Relaxed structures: MnPd2

Biaxial strain was applied to MnPd2 in the (001) plane. Positive strain is tensile. Indices refer to the conventional cell of the ordered crystal (Pnma). On the cubic axes of the simpler crystal in which Mn and Pd aren't told apart, (001) is of the type {110}. The atoms and the rest of the lattice relaxed, so that the only stress is the imposed one.

MnPd2 (Pnma), -2% biaxial strain in the (001) plane, spin-polarized, relaxed in PBEsol:
{"group": "Pnma", "cell": {"a": 5.29, "b": 3.851, "c": 8.179}, "sites": [["Mn", "4c", 0.1337, 0.25, 0.0872], ["Pd", "4c", 0.1045, 0.25, 0.7579], ["Pd", "4c", 0.1353, 0.25, 0.4214]]}

MnPd2 (Pnma), -1% biaxial strain in the (001) plane, spin-polarized, relaxed in PBEsol:
{"group": "Pnma", "cell": {"a": 5.344, "b": 3.89, "c": 8.107}, "sites": [["Mn", "4c", 0.1352, 0.25, 0.5878], ["Pd", "4c", 0.1027, 0.25, 0.2587], ["Pd", "4c", 0.1358, 0.25, 0.9211]]}

MnPd2 (Pnma), +1% biaxial strain in the (001) plane, spin-polarized, relaxed in PBEsol:
{"group": "Pnma", "cell": {"a": 5.452, "b": 3.969, "c": 7.983}, "sites": [["Mn", "4c", 0.1391, 0.25, 0.0892], ["Pd", "4c", 0.0982, 0.25, 0.7603], ["Pd", "4c", 0.1375, 0.25, 0.4208]]}

MnPd2 (Pnma), +2% biaxial strain in the (001) plane, spin-polarized, relaxed in PBEsol:
{"group": "Pnma", "cell": {"a": 5.506, "b": 4.008, "c": 7.928}, "sites": [["Mn", "4c", 0.1417, 0.25, 0.5899], ["Pd", "4c", 0.0951, 0.25, 0.2612], ["Pd", "4c", 0.1388, 0.25, 0.9209]]}

MnPd2 (Pnma), +2% biaxial strain in the (001) plane, other dimensions held, spin-polarized, relaxed in PBEsol:
{"group": "Pnma", "cell": {"a": 5.506, "b": 4.008, "c": 8.041}, "sites": [["Mn", "4c", 0.1409, 0.25, 0.0901], ["Pd", "4c", 0.0967, 0.25, 0.7607], ["Pd", "4c", 0.1381, 0.25, 0.4211]]}
